SrAgCrF7 (C2)

The starting structure is that of BaCuFeF7 (C2), with Fe replaced by Cr, Ba replaced by Sr, and Cu replaced by Ag.

Method
VASP relaxed the atoms and the lattice in PBE+U, with PBE PAW potentials (F, Cr_pv, Sr_sv, Ag), a 520 eV cutoff, Gaussian smearing of 0.05 eV, U = 3.7 eV on Cr d and 3×3×5 k-points along the computed cell's own vectors. r2SCAN was run once at that geometry, with no U, from the same starting spins. Its potential for Cr has the 3p shell in the core. The spins are collinear and spin–orbit coupling is left out, so no moment has an orbital part. An atom's moment is the part within a sphere round it, so the atoms' moments needn't add up to the cell's. In a test, such moments on V to Ni lay typically 0.2 to 0.4 μB from measured ordered moments. In a test, a search of spin orders like the one below ended with antiparallel spins for three in four known antiferromagnets, and with parallel ones for seven in eight ferromagnets.

Computing times, on virtual CPUs of a shared server
Method | k-points | Work | Runs | Total CPU time
PBE+U (VASP) | 3×3×5 | 1 cell of 20 atoms, relaxed | 4 | 2.4 h
r2SCAN (VASP) | 3×3×5 | 1 cell of 20 atoms, fixed geometry | 1 | 1.8 h
A total includes any relaxation, mostly from another method's geometry, and further runs for band edges, spin states, other properties or references, whose cells and meshes can differ.

The PBE+U formation energy is against the pure elements, each relaxed by the same method but with no U on Cr. It includes the fitted corrections of Wang et al. (2021) that the Materials Project uses: −0.462 eV for each F and −1.999 eV for each Cr. In a test on known compounds, such values lay typically 0.05 eV per atom from measured enthalpies, and over 0.18 in one case of ten. It doesn't show whether the crystal is stable against other compounds.

Structure
The crystal is monoclinic, C2 (No. 5), with a = 10.986 Å, b = 10.997 Å, c = 5.601 Å, β = 118.1°. These and the sites are of the conventional cell, and the computed one has 20 atoms.

Element | Site | Position | Spin moment in PBE+U (μB) | Spin moment in r2SCAN (μB)
F | 4c | 0.4002, 0.0723, 0.0957 | 0.00 | 0.00
F | 4c | 0.1345, 0.4361, 0.4721 | 0.00 | 0.01
F | 4c | 0.2743, 0.8229, 0.0312 | 0.00 | 0.01
F | 4c | 0.2770, 0.2160, 0.5717 | −0.01 | 0.00
F | 4c | 0.3840, 0.4108, 0.5073 | 0.00 | 0.02
F | 4c | 0.1397, 0.0358, 0.0820 | 0.00 | 0.00
F | 2b | 0, 0.1419, 1/2 | 0.01 | 0.03
F | 2a | 0, 0.8127, 0 | 0.00 | 0.00
Cr | 4c | 0.1905, 0.8791, 0.2538 | 2.90 | 2.80
Sr | 2b | 0, 0.7089, 1/2 | 0.00 | 0.00
Sr | 2a | 0, 0.3867, 0 | 0.00 | 0.00
Ag | 4c | 0.1968, 0.1019, 0.7865 | 0.02 | 0.06

Results
Net spin moment of the 20-atom cell: PBE+U gives 6.00 μB, r2SCAN gives 6.00 μB
Formation energy: PBE+U gives −2.883 eV/atom
Volume: PBE+U gives 14.92 Å³ per atom

In PBE+U the state given has parallel spins, and a gap at the computed k-points. Its spins started with sizes of 4 μB on Cr. The crystal was first relaxed from a start with parallel spins, and one other pattern of signs was then tried at that geometry. The first state is the one given. The other had antiparallel spins that cancel, and lay within 1 meV per atom of Cr of it, above or below. So small a difference leaves the true order open. The relaxation kept the symmetry of the atoms and their starting spins. Any distortions of under 0.02 Å were then averaged out.